Magnetic moments of CrFeSb8 (C2/c)

The starting structure is that of FeP4 (C2/c), with the Fe on one of its sites replaced by Cr, and P replaced by Sb.

VASP relaxed the atoms and the lattice in PBE, with PBE PAW potentials (Cr_pv, Fe_pv, Sb), a 520 eV cutoff, Gaussian smearing of 0.1 eV and 5×5×2 k-points along the computed cell's own vectors. The spins are collinear and spin–orbit coupling is left out, so no moment has an orbital part. An atom's moment is the part within a sphere round it, so the atoms' moments needn't add up to the cell's. In a test, such moments on V to Ni lay typically 0.2 to 0.4 μB from measured ordered moments. In a test, a search of spin orders like the one below ended with antiparallel spins for three in four known antiferromagnets, and with parallel ones for seven in eight ferromagnets.

Computing times, on virtual CPUs of a shared Intel Xeon server
Method | k-points | Work | Runs | Total CPU time
PBE (VASP) | 5×5×2 | 1 cell of 20 atoms, relaxed | 4 | 4.4 h
A total includes any relaxation, mostly from another method's geometry, and further runs for band edges, spin states, other properties or references, whose cells and meshes can differ.

The PBE formation energy is against the pure elements, each relaxed by the same method, and has no fitted corrections. In a test on known compounds, such values lay typically 0.05 eV per atom from measured enthalpies, and over 0.18 in one case of ten.

Property | Method and value
Net spin moment of the 20-atom cell | PBE gives 7.06 μB
Formation energy | PBE gives 0.087 eV/atom
Volume | PBE gives 27.05 Å³ per atom

In PBE the state given has parallel spins, and no gap or one of under 0.1 eV. Its spins started with sizes of 3 μB on Cr and 3 μB on Fe. The crystal was first relaxed from a start with parallel spins, and two other patterns of signs were then tried at that geometry. The first state is the one given. The nearest other had antiparallel spins that don't cancel, with a net moment of 1.31 μB for this cell, and lay 10 meV per atom of Cr or Fe above it. An order that wasn't tried may lie lower. The relaxation kept the symmetry of the atoms and their starting spins. Any distortions of under 0.02 Å were then averaged out.

As the formation energy is positive, the crystal is unstable against its elements in this method.

The crystal is monoclinic, C2/c (No. 15), with a = 6.322 Å, b = 12.684 Å, c = 13.521 Å, β = 93.5°. These and the sites are of the conventional cell, and the computed one has 20 atoms.

Element | Site | Position | Spin moment in PBE (μB)
Cr | 4e | 0, 0.0967, 3/4 | 2.76
Fe | 4c | 1/4, 1/4, 0 | 0.95
Sb | 8f | 0.0443, 0.6137, 0.0189 | 0.00
Sb | 8f | 0.0262, 0.1043, 0.5502 | −0.04
Sb | 8f | 0.2911, 0.0545, 0.2829 | −0.03
Sb | 8f | 0.2009, 0.2607, 0.1941 | −0.04